Relaxed structures: Mo2S3Te

In Mo2S3Te, one Te atom in 4 (site 1 of 2) was replaced by P or Se. All runs used one cell of 24 atoms, in which the atoms and the lattice relaxed.

Mo2S3Te (P1), relaxed in PBE+D3(BJ) (GPAW):
24
Lattice="-1.1057 3.2315 5.449 1.1054 3.2309 -5.4487 -12.9526 1.6163 0.1128" pbc="T T T"
S -0.912 3.232 -3.998
S -7.484 3.231 -3.479
Mo -9.178 4.847 -2.911
Mo -2.794 3.231 -2.516
S -4.453 4.847 -1.88
S -11.02 4.847 -1.371
Te -1.079 1.615 -1.189
Te -1.079 4.846 -1.189
Te -7.662 1.616 -0.677
Te -7.662 4.847 -0.677
Mo -9.76 3.231 -0.12
Mo -9.76 6.463 -0.12
Mo -3.356 1.616 0.266
Mo -3.356 4.848 0.266
S -5.057 3.232 0.835
S -5.057 6.463 0.835
S -11.646 3.232 1.373
S -11.647 6.463 1.373
S -2.018 3.232 1.451
S -8.589 3.232 1.97
Mo -10.283 4.847 2.538
Mo -3.9 3.231 2.933
S -5.558 4.847 3.568
S -12.125 4.847 4.078

P substituting for Te (site 1 of 2) in Mo2S3Te (P1), 1 in 4, relaxed in PBE+D3(BJ) (GPAW):
24
Lattice="-1.1099 3.2174 5.4452 1.1095 3.2172 -5.4451 -12.6352 1.6094 0.1878" pbc="T T T"
S -0.872 3.221 -3.971
S -7.17 3.221 -3.414
Mo -8.86 4.826 -2.815
Mo -2.767 3.223 -2.499
S -4.428 4.826 -1.845
S -10.743 4.826 -1.319
Te -1.047 1.607 -1.171
Te -1.037 4.828 -1.172
P -7.701 4.827 -0.688
Te -7.378 1.61 -0.613
Mo -9.439 3.246 -0.069
Mo -9.439 6.407 -0.07
Mo -3.328 1.609 0.286
Mo -3.314 4.826 0.284
S -5.02 3.234 0.841
S -5.02 6.418 0.843
S -11.323 3.222 1.44
S -11.323 6.43 1.44
S -1.982 3.214 1.474
S -8.28 3.214 2.032
Mo -9.963 4.826 2.597
Mo -3.879 3.212 2.945
S -5.514 4.827 3.587
S -11.798 4.827 4.134

Se substituting for Te (site 1 of 2) in Mo2S3Te (P1), 1 in 4, relaxed in PBE+D3(BJ) (GPAW):
24
Lattice="-1.1069 3.2173 5.4347 1.1079 3.2159 -5.4337 -12.8735 1.6063 0.1332" pbc="T T T"
S -0.908 3.218 -3.98
S -7.379 3.212 -3.445
Mo -9.072 4.821 -2.863
Mo -2.796 3.219 -2.506
S -4.463 4.825 -1.869
S -10.943 4.823 -1.356
Te -1.081 1.607 -1.18
Te -1.075 4.825 -1.181
Te -7.568 1.608 -0.653
Se -7.775 4.823 -0.69
Mo -9.654 3.228 -0.106
Mo -9.653 6.419 -0.106
Mo -3.36 1.608 0.268
Mo -3.353 4.825 0.268
S -5.061 3.224 0.831
S -5.061 6.426 0.832
S -11.543 3.206 1.386
S -11.543 6.439 1.386
S -2.015 3.214 1.455
S -8.486 3.215 1.99
Mo -10.189 4.823 2.552
Mo -3.904 3.214 2.928
S -5.561 4.825 3.559
S -12.029 4.825 4.091
